Relaxed structures: PtAl

Shear strain was applied to PtAl between [110] and [001]. The strain is the decrease of the right angle between them, in hundredths of a radian. Only the atoms relaxed in the strained cells.

PtAl (P213), +0.75% shear strain between [110] and [001], relaxed in r2SCAN (our DFT code):
8
Lattice="-3.4495 -0.0129 -3.4495 -3.4495 -0.0129 3.4495 0.0183 4.8783 0" pbc="T T T"
Al -3.439 2.884 -2.799
Pt -5.166 1.954 -1.069
Pt -3.432 4.403 -0.658
Pt -0.655 0.463 0.001
Al -2.794 1.97 -0.001
Al -5.173 0.441 1.076
Pt -4.506 2.886 1.726
Al -2.359 4.41 1.724

PtAl (P213), +0.75% shear strain between [110] and [001], relaxed in PBEsol (our DFT code):
8
Lattice="-3.4424 -0.0129 -3.4424 -3.4424 -0.0129 3.4424 0.0183 4.8683 0" pbc="T T T"
Al -3.432 2.879 -2.793
Pt -5.155 1.945 -1.061
Pt -3.425 4.39 -0.663
Pt -0.659 0.466 0.001
Al -2.788 1.966 -0.001
Al -5.162 0.44 1.073
Pt -4.491 2.884 1.723
Al -2.354 4.4 1.721

PtAl (P213), +0.75% shear strain between [110] and [001], relaxed in r2SCAN+SOC (our DFT code):
8
Lattice="-3.4465 -0.0129 -3.4465 -3.4465 -0.0129 3.4465 0.0183 4.8741 0" pbc="T T T"
Al -3.436 2.882 -2.796
Pt -5.161 1.95 -1.066
Pt -3.429 4.398 -0.66
Pt -0.656 0.464 0.001
Al -2.791 1.968 -0.001
Al -5.168 0.441 1.074
Pt -4.5 2.885 1.725
Al -2.357 4.405 1.723

PtAl (P213), +0.75% shear strain between [110] and [001], relaxed in r2SCAN-L (VASP):
8
Lattice="-3.4623 -0.013 -3.4623 -3.4623 -0.013 3.4623 0.0184 4.8964 0" pbc="T T T"
Al -3.452 2.893 -2.813
Pt -5.185 1.967 -1.082
Pt -3.444 4.425 -0.651
Pt -0.648 0.458 0.001
Al -2.808 1.98 -0.001
Al -5.192 0.44 1.083
Pt -4.532 2.89 1.732
Al -2.364 4.428 1.73

PtAl (P213), +0.75% shear strain between [110] and [001], relaxed in optB88-vdW (CP2K):
8
Lattice="-3.4829 -0.0131 -3.4829 -3.4829 -0.0131 3.4829 0.0185 4.9256 0" pbc="T T T"
Al -3.472 2.908 -2.834
Pt -5.215 1.982 -1.093
Pt -3.465 4.455 -0.651
Pt -0.648 0.458 0.001
Al -2.828 1.995 0
Al -5.223 0.439 1.094
Pt -4.564 2.904 1.743
Al -2.374 4.458 1.741

PtAl (P213), +1.5% shear strain between [110] and [001], relaxed in r2SCAN (our DFT code):
8
Lattice="-3.4495 -0.0259 -3.4495 -3.4495 -0.0259 3.4495 0.0366 4.8783 0" pbc="T T T"
Al -3.428 2.87 -2.799
Pt -5.157 1.932 -1.071
Pt -3.414 4.392 -0.659
Pt -0.653 0.461 0.002
Al -2.788 1.961 -0.001
Al -5.171 0.422 1.077
Pt -4.495 2.868 1.727
Al -2.343 4.4 1.723

PtAl (P213), +1.5% shear strain between [110] and [001], relaxed in PBEsol (our DFT code):
8
Lattice="-3.4424 -0.0258 -3.4424 -3.4424 -0.0258 3.4424 0.0365 4.8683 0" pbc="T T T"
Al -3.421 2.865 -2.793
Pt -5.147 1.924 -1.063
Pt -3.407 4.379 -0.664
Pt -0.657 0.464 0.003
Al -2.782 1.957 -0.001
Al -5.16 0.421 1.074
Pt -4.48 2.866 1.724
Al -2.339 4.39 1.72

PtAl (P213), +1.5% shear strain between [110] and [001], relaxed in r2SCAN+SOC (our DFT code):
8
Lattice="-3.4465 -0.0258 -3.4465 -3.4465 -0.0258 3.4465 0.0366 4.8741 0" pbc="T T T"
Al -3.425 2.868 -2.795
Pt -5.153 1.929 -1.068
Pt -3.411 4.387 -0.661
Pt -0.654 0.462 0.003
Al -2.785 1.958 -0.001
Al -5.166 0.422 1.075
Pt -4.489 2.867 1.726
Al -2.342 4.396 1.722

PtAl (P213), +1.5% shear strain between [110] and [001], relaxed in r2SCAN-L (VASP):
8
Lattice="-3.4623 -0.026 -3.4623 -3.4623 -0.026 3.4623 0.0367 4.8964 0" pbc="T T T"
Al -3.441 2.879 -2.812
Pt -5.177 1.946 -1.083
Pt -3.426 4.414 -0.653
Pt -0.646 0.456 0.002
Al -2.802 1.97 -0.001
Al -5.19 0.421 1.084
Pt -4.521 2.873 1.733
Al -2.349 4.419 1.73

PtAl (P213), +1.5% shear strain between [110] and [001], relaxed in optB88-vdW (CP2K):
8
Lattice="-3.4829 -0.0261 -3.4829 -3.4829 -0.0261 3.4829 0.0369 4.9256 0" pbc="T T T"
Al -3.461 2.894 -2.834
Pt -5.207 1.961 -1.094
Pt -3.446 4.444 -0.652
Pt -0.646 0.457 0.002
Al -2.822 1.985 -0.001
Al -5.221 0.42 1.094
Pt -4.553 2.885 1.744
Al -2.358 4.448 1.741

PtAl (P213), +2.25% shear strain between [110] and [001], relaxed in r2SCAN (our DFT code):
8
Lattice="-3.4495 -0.0388 -3.4495 -3.4495 -0.0388 3.4495 0.0549 4.8783 0" pbc="T T T"
Al -3.418 2.856 -2.798
Pt -5.149 1.911 -1.072
Pt -3.396 4.381 -0.661
Pt -0.651 0.458 0.004
Al -2.782 1.951 -0.002
Al -5.169 0.404 1.077
Pt -4.484 2.851 1.729
Al -2.328 4.391 1.723

PtAl (P213), +2.25% shear strain between [110] and [001], relaxed in PBEsol (our DFT code):
8
Lattice="-3.4424 -0.0387 -3.4424 -3.4424 -0.0387 3.4424 0.0548 4.8683 0" pbc="T T T"
Al -3.411 2.851 -2.792
Pt -5.139 1.903 -1.064
Pt -3.388 4.368 -0.666
Pt -0.655 0.462 0.004
Al -2.776 1.947 -0.002
Al -5.158 0.403 1.074
Pt -4.469 2.849 1.726
Al -2.324 4.381 1.719

PtAl (P213), +2.25% shear strain between [110] and [001], relaxed in LDA (VASP):
8
Lattice="-3.4256 -0.0385 -3.4256 -3.4256 -0.0385 3.4256 0.0545 4.8445 0" pbc="T T T"
Al -3.394 2.837 -2.779
Pt -5.114 1.895 -1.061
Pt -3.372 4.348 -0.661
Pt -0.65 0.459 0.004
Al -2.763 1.938 -0.002
Al -5.133 0.4 1.07
Pt -4.449 2.833 1.717
Al -2.311 4.36 1.711

PtAl (P213), +2.25% shear strain between [110] and [001], relaxed in r2SCAN+SOC (our DFT code):
8
Lattice="-3.4465 -0.0388 -3.4465 -3.4465 -0.0388 3.4465 0.0548 4.8741 0" pbc="T T T"
Al -3.415 2.854 -2.795
Pt -5.145 1.908 -1.069
Pt -3.393 4.376 -0.662
Pt -0.652 0.46 0.004
Al -2.779 1.949 -0.002
Al -5.165 0.404 1.076
Pt -4.478 2.849 1.728
Al -2.327 4.386 1.721

PtAl (P213), +2.25% shear strain between [110] and [001], relaxed in r2SCAN-L (VASP):
8
Lattice="-3.4623 -0.039 -3.4623 -3.4623 -0.039 3.4623 0.0551 4.8964 0" pbc="T T T"
Al -3.431 2.865 -2.812
Pt -5.168 1.926 -1.084
Pt -3.408 4.403 -0.654
Pt -0.644 0.454 0.003
Al -2.796 1.96 -0.002
Al -5.188 0.403 1.085
Pt -4.51 2.855 1.735
Al -2.333 4.409 1.729

PtAl (P213), +2.25% shear strain between [110] and [001], relaxed in HSE06 (our DFT code):
8
Lattice="-3.4451 -0.0388 -3.4451 -3.4451 -0.0388 3.4451 0.0548 4.8721 0" pbc="T T T"
Al -3.415 2.852 -2.796
Pt -5.142 1.9 -1.055
Pt -3.391 4.364 -0.674
Pt -0.664 0.468 0.003
Al -2.78 1.949 -0.001
Al -5.164 0.401 1.077
Pt -4.464 2.857 1.726
Al -2.323 4.387 1.721

PtAl (P213), +2.25% shear strain between [110] and [001], relaxed in optB88-vdW (CP2K):
8
Lattice="-3.4829 -0.0392 -3.4829 -3.4829 -0.0392 3.4829 0.0554 4.9256 0" pbc="T T T"
Al -3.451 2.88 -2.834
Pt -5.198 1.94 -1.095
Pt -3.428 4.433 -0.653
Pt -0.645 0.455 0.003
Al -2.816 1.975 -0.001
Al -5.219 0.4 1.094
Pt -4.542 2.867 1.745
Al -2.342 4.439 1.741
